Relaxed structures: MgGeO3

The amount of Ru in MgGeO3 was varied, by putting it in place of one Ge atom in cells of 40 and 20 atoms. In each cell the atoms and the lattice relaxed.

MgGeO3 (R-3), relaxed in OFR2 (VASP):
{"group": "R-3", "cell": {"a": 4.954, "c": 13.717}, "sites": [["Ge", "6c", 0, 0, 0.347], ["Mg", "6c", 0, 0, 0.1418], ["O", "18f", 0.0187, 0.3757, 0.9219]]}

Ru substituting for Ge in MgGeO3 (R-3), 12.5% Ru, spin-polarized, relaxed in HSE06 (VASP):
{"group": "R3", "cell": {"a": 9.931, "c": 13.747}, "sites": [["Ge", "3a", 0, 0, 0.3468], ["Ge", "9b", 0.167, 0.3339, 0.9868], ["Ge", "9b", 0.1691, 0.3388, 0.6788], ["Mg", "3a", 0, 0, 0.1417], ["Mg", "3a", 0, 0, 0.8588], ["Mg", "9b", 0.0011, 0.5008, 0.8585], ["Mg", "9b", 0.0015, 0.4999, 0.141], ["O", "9b", 0.0093, 0.32, 0.0767], ["O", "9b", 0.0101, 0.8227, 0.0769], ["O", "9b", 0.0161, 0.8499, 0.7455], ["O", "9b", 0.0212, 0.6744, 0.5897], ["O", "9b", 0.0247, 0.1848, 0.5882], ["O", "9b", 0.1552, 0.4816, 0.5894], ["O", "9b", 0.1576, 0.0128, 0.2564], ["O", "9b", 0.1754, 0.1533, 0.4107], ["Ru", "3a", 0, 0, 0.6573]]}

Ru substituting for Ge in MgGeO3 (R-3), 12.5% Ru, spin-polarized, relaxed in PBEsol (VASP):
{"group": "R3", "cell": {"a": 9.98, "c": 13.751}, "sites": [["Ge", "3a", 0, 0, 0.3473], ["Ge", "9b", 0.1669, 0.3339, 0.9863], ["Ge", "9b", 0.1692, 0.3388, 0.6793], ["Mg", "3a", 0, 0, 0.1417], ["Mg", "3a", 0, 0, 0.8582], ["Mg", "9b", 0.0004, 0.5004, 0.8587], ["Mg", "9b", 0.0011, 0.4999, 0.1409], ["O", "9b", 0.0098, 0.3206, 0.0774], ["O", "9b", 0.0108, 0.8232, 0.0775], ["O", "9b", 0.0159, 0.8503, 0.7461], ["O", "9b", 0.0212, 0.6748, 0.5887], ["O", "9b", 0.0251, 0.1841, 0.5879], ["O", "9b", 0.1554, 0.4812, 0.5884], ["O", "9b", 0.157, 0.0122, 0.2557], ["O", "9b", 0.1759, 0.1537, 0.4114], ["Ru", "3a", 0, 0, 0.6573]]}

Ru substituting for Ge in MgGeO3 (R-3), 12.5% Ru, spin-polarized, relaxed in r2SCAN (VASP):
{"group": "R3", "cell": {"a": 9.952, "c": 13.728}, "sites": [["Ge", "3a", 0, 0, 0.3471], ["Ge", "9b", 0.167, 0.334, 0.9865], ["Ge", "9b", 0.1692, 0.3391, 0.6791], ["Mg", "3a", 0, 0, 0.1422], ["Mg", "3a", 0, 0, 0.8578], ["Mg", "9b", 0.0012, 0.5009, 0.858], ["Mg", "9b", 0.0013, 0.4998, 0.1414], ["O", "9b", 0.0096, 0.3206, 0.0772], ["O", "9b", 0.0106, 0.8235, 0.0774], ["O", "9b", 0.0158, 0.8492, 0.7461], ["O", "9b", 0.0209, 0.6748, 0.5892], ["O", "9b", 0.0243, 0.1855, 0.5878], ["O", "9b", 0.1559, 0.4821, 0.5888], ["O", "9b", 0.1572, 0.0122, 0.2559], ["O", "9b", 0.1756, 0.154, 0.4112], ["Ru", "3a", 0, 0, 0.6567]]}

Ru substituting for Ge in MgGeO3 (R-3), 12.5% Ru, spin-polarized, relaxed in OFR2 (VASP):
{"group": "R3", "cell": {"a": 9.968, "c": 13.704}, "sites": [["Ge", "3a", 0, 0, 0.3478], ["Ge", "9b", 0.167, 0.334, 0.9859], ["Ge", "9b", 0.1692, 0.3391, 0.6797], ["Mg", "3a", 0, 0, 0.1422], ["Mg", "3a", 0, 0, 0.8577], ["Mg", "9b", 0.0005, 0.5004, 0.8583], ["Mg", "9b", 0.001, 0.4999, 0.1412], ["O", "9b", 0.01, 0.3211, 0.0776], ["O", "9b", 0.011, 0.8238, 0.0778], ["O", "9b", 0.0156, 0.8497, 0.7465], ["O", "9b", 0.0208, 0.675, 0.5886], ["O", "9b", 0.0247, 0.1849, 0.5876], ["O", "9b", 0.156, 0.4818, 0.5881], ["O", "9b", 0.1568, 0.0117, 0.2555], ["O", "9b", 0.176, 0.1543, 0.4117], ["Ru", "3a", 0, 0, 0.6569]]}

Ru substituting for Ge in MgGeO3 (R-3), 25% Ru, spin-polarized, relaxed in HSE06 (VASP):
20
Lattice="2.4965 4.324 0 4.9929 0 0 -2.4965 1.4413 -9.1709" pbc="T T T"
Ge 2.496 4.324 -8.985
O -0.655 1.517 -8.123
O 1.51 2.998 -8.123
O 4.138 4.133 -8.123
Mg 2.496 1.441 -7.249
Mg 0 2.883 -6.553
O 1.019 1.386 -5.67
O 3.188 2.749 -5.67
O 0.786 4.513 -5.67
Ru 2.496 4.324 -4.716
Ge 2.496 1.441 -4.436
O 4.1 1.297 -3.495
O 1.82 2.903 -3.495
O 4.066 4.449 -3.495
Mg 4.993 2.883 -2.616
Mg 2.496 4.324 -1.928
O 0.85 1.628 -1.058
O 3.481 2.774 -1.058
O 5.655 4.246 -1.058
Ge 2.496 1.441 -0.189

Ru substituting for Ge in MgGeO3 (R-3), 25% Ru, spin-polarized, relaxed in PBEsol (VASP):
20
Lattice="2.5079 4.3438 0 5.0158 0 0 -2.5079 1.4479 -9.1628" pbc="T T T"
Ge 2.508 4.344 -8.971
O -0.66 1.528 -8.102
O 1.515 3.008 -8.102
O 4.161 4.152 -8.102
Mg 2.508 1.448 -7.239
Mg 0 2.896 -6.535
O 1.012 1.395 -5.671
O 3.21 2.77 -5.671
O 0.794 4.523 -5.671
Ru 2.508 4.344 -4.727
Ge 2.508 1.448 -4.416
O 4.144 1.306 -3.493
O 1.813 2.936 -3.493
O 4.074 4.446 -3.493
Mg 5.016 2.896 -2.619
Mg 2.508 4.344 -1.928
O 0.851 1.636 -1.068
O 3.499 2.789 -1.068
O 5.682 4.263 -1.068
Ge 2.508 1.448 -0.192

Ru substituting for Ge in MgGeO3 (R-3), 25% Ru, spin-polarized, relaxed in r2SCAN (VASP):
20
Lattice="2.5027 4.3348 0 5.0054 0 0 -2.5027 1.4449 -9.1569" pbc="T T T"
Ge 2.503 4.335 -8.966
O -0.66 1.524 -8.102
O 1.513 3.001 -8.102
O 4.152 4.145 -8.102
Mg 2.503 1.445 -7.236
Mg 0 2.89 -6.55
O 1.023 1.399 -5.669
O 3.203 2.749 -5.669
O 0.779 4.521 -5.669
Ru 2.503 4.335 -4.717
Ge 2.503 1.445 -4.423
O 4.114 1.305 -3.48
O 1.818 2.91 -3.48
O 4.079 4.454 -3.48
Mg 5.005 2.89 -2.605
Mg 2.503 4.335 -1.938
O 0.847 1.628 -1.063
O 3.49 2.787 -1.063
O 5.674 4.254 -1.063
Ge 2.503 1.445 -0.195

Ru substituting for Ge in MgGeO3 (R-3), 25% Ru, spin-polarized, relaxed in OFR2 (VASP):
20
Lattice="2.5053 4.3393 0 5.0106 0 0 -2.5053 1.4464 -9.1337" pbc="T T T"
Ge 2.505 4.339 -8.938
O -0.664 1.528 -8.074
O 1.514 3.001 -8.074
O 4.16 4.15 -8.074
Mg 2.505 1.446 -7.213
Mg 0 2.893 -6.524
O 1.015 1.399 -5.658
O 3.209 2.761 -5.658
O 0.787 4.519 -5.658
Ru 2.505 4.339 -4.713
Ge 2.505 1.446 -4.4
O 4.136 1.307 -3.473
O 1.811 2.928 -3.473
O 4.075 4.443 -3.473
Mg 5.011 2.893 -2.603
Mg 2.505 4.339 -1.93
O 0.846 1.63 -1.068
O 3.494 2.792 -1.068
O 5.681 4.257 -1.068
Ge 2.505 1.446 -0.198
